Relaxed structures: AuPbSb

In AuPbSb, a fraction x of the Sb atoms was replaced by Bi. Every composition used one cell of 12 atoms with 4 of these sites, and the atoms and the lattice relaxed.

AuPbSb (F-43m), relaxed in AM05 (VASP):
{"group": "F-43m", "cell": {"a": 6.833}, "sites": [["Au", "4a", 0, 0, 0], ["Pb", "4c", 0.25, 0.25, 0.25], ["Sb", "4d", 0.25, 0.25, 0.75]]}

AuPbSb (F-43m), relaxed in SCAN+rVV10 (VASP):
{"group": "F-43m", "cell": {"a": 6.819}, "sites": [["Au", "4a", 0, 0, 0], ["Pb", "4c", 0.25, 0.25, 0.25], ["Sb", "4d", 0.25, 0.25, 0.75]]}

Au4Pb4BiSb3 (P-43m), relaxed in PBEsol (our DFT code):
{"group": "P-43m", "cell": {"a": 6.86}, "sites": [["Au", "4e", 0.2548, 0.2548, 0.2548], ["Bi", "1a", 0, 0, 0], ["Pb", "1b", 0.5, 0.5, 0.5], ["Pb", "3d", 0, 0, 0.5], ["Sb", "3c", 0, 0.5, 0.5]]}

Au4Pb4BiSb3 (P-43m), relaxed in AM05 (VASP):
{"group": "P-43m", "cell": {"a": 6.858}, "sites": [["Au", "4e", 0.2551, 0.2551, 0.2551], ["Bi", "1a", 0, 0, 0], ["Pb", "1b", 0.5, 0.5, 0.5], ["Pb", "3d", 0, 0, 0.5], ["Sb", "3c", 0, 0.5, 0.5]]}

Au4Pb4BiSb3 (P-43m), relaxed in HSE06 (our DFT code):
{"group": "P-43m", "cell": {"a": 6.919}, "sites": [["Au", "4e", 0.2549, 0.2549, 0.2549], ["Bi", "1a", 0, 0, 0], ["Pb", "1b", 0.5, 0.5, 0.5], ["Pb", "3d", 0, 0, 0.5], ["Sb", "3c", 0, 0.5, 0.5]]}

Au2Pb2BiSb (P-4m2), relaxed in r2SCAN (our DFT code):
{"group": "P-4m2", "cell": {"a": 4.919, "c": 6.951}, "sites": [["Au", "2g", 0, 0.5, 0.262], ["Bi", "1b", 0.5, 0.5, 0], ["Pb", "1a", 0, 0, 0], ["Pb", "1c", 0.5, 0.5, 0.5], ["Sb", "1d", 0, 0, 0.5]]}

Au2Pb2BiSb (P-4m2), relaxed in PBEsol (our DFT code):
{"group": "P-4m2", "cell": {"a": 4.87, "c": 6.884}, "sites": [["Au", "2g", 0, 0.5, 0.261], ["Bi", "1b", 0.5, 0.5, 0], ["Pb", "1a", 0, 0, 0], ["Pb", "1c", 0.5, 0.5, 0.5], ["Sb", "1d", 0, 0, 0.5]]}

Au2Pb2BiSb (P-4m2), relaxed in AM05 (VASP):
{"group": "P-4m2", "cell": {"a": 4.869, "c": 6.881}, "sites": [["Au", "2g", 0, 0.5, 0.2618], ["Bi", "1b", 0.5, 0.5, 0], ["Pb", "1a", 0, 0, 0], ["Pb", "1c", 0.5, 0.5, 0.5], ["Sb", "1d", 0, 0, 0.5]]}

Au2Pb2BiSb (P-4m2), relaxed in SCAN+rVV10 (VASP):
{"group": "P-4m2", "cell": {"a": 4.86, "c": 6.867}, "sites": [["Au", "2g", 0, 0.5, 0.2653], ["Bi", "1b", 0.5, 0.5, 0], ["Pb", "1a", 0, 0, 0], ["Pb", "1c", 0.5, 0.5, 0.5], ["Sb", "1d", 0, 0, 0.5]]}

Au2Pb2BiSb (P-4m2), relaxed in HSE06 (our DFT code):
{"group": "P-4m2", "cell": {"a": 4.91, "c": 6.941}, "sites": [["Au", "2g", 0, 0.5, 0.2619], ["Bi", "1b", 0.5, 0.5, 0], ["Pb", "1a", 0, 0, 0], ["Pb", "1c", 0.5, 0.5, 0.5], ["Sb", "1d", 0, 0, 0.5]]}

Au4Pb4Bi3Sb (P-43m), relaxed in PBEsol (our DFT code):
{"group": "P-43m", "cell": {"a": 6.911}, "sites": [["Au", "4e", 0.2564, 0.2564, 0.7436], ["Bi", "3d", 0, 0, 0.5], ["Pb", "1a", 0, 0, 0], ["Pb", "3c", 0, 0.5, 0.5], ["Sb", "1b", 0.5, 0.5, 0.5]]}

Au4Pb4Bi3Sb (P-43m), relaxed in AM05 (VASP):
{"group": "P-43m", "cell": {"a": 6.911}, "sites": [["Au", "4e", 0.257, 0.257, 0.743], ["Bi", "3d", 0, 0, 0.5], ["Pb", "1a", 0, 0, 0], ["Pb", "3c", 0, 0.5, 0.5], ["Sb", "1b", 0.5, 0.5, 0.5]]}

Au4Pb4Bi3Sb (P-43m), relaxed in HSE06 (our DFT code):
{"group": "P-43m", "cell": {"a": 6.968}, "sites": [["Au", "4e", 0.2572, 0.2572, 0.7428], ["Bi", "3d", 0, 0, 0.5], ["Pb", "1a", 0, 0, 0], ["Pb", "3c", 0, 0.5, 0.5], ["Sb", "1b", 0.5, 0.5, 0.5]]}

AuPbBi (F-43m), relaxed in AM05 (VASP):
{"group": "F-43m", "cell": {"a": 6.938}, "sites": [["Au", "4a", 0, 0, 0], ["Bi", "4d", 0.25, 0.25, 0.75], ["Pb", "4c", 0.25, 0.25, 0.25]]}

AuPbBi (F-43m), relaxed in SCAN+rVV10 (VASP):
{"group": "F-43m", "cell": {"a": 6.923}, "sites": [["Au", "4a", 0, 0, 0], ["Bi", "4d", 0.25, 0.25, 0.75], ["Pb", "4c", 0.25, 0.25, 0.25]]}

AuPbBi (F-43m), relaxed in HSE06 (our DFT code):
{"group": "F-43m", "cell": {"a": 6.995}, "sites": [["Au", "4a", 0, 0, 0], ["Bi", "4d", 0.25, 0.25, 0.75], ["Pb", "4c", 0.25, 0.25, 0.25]]}
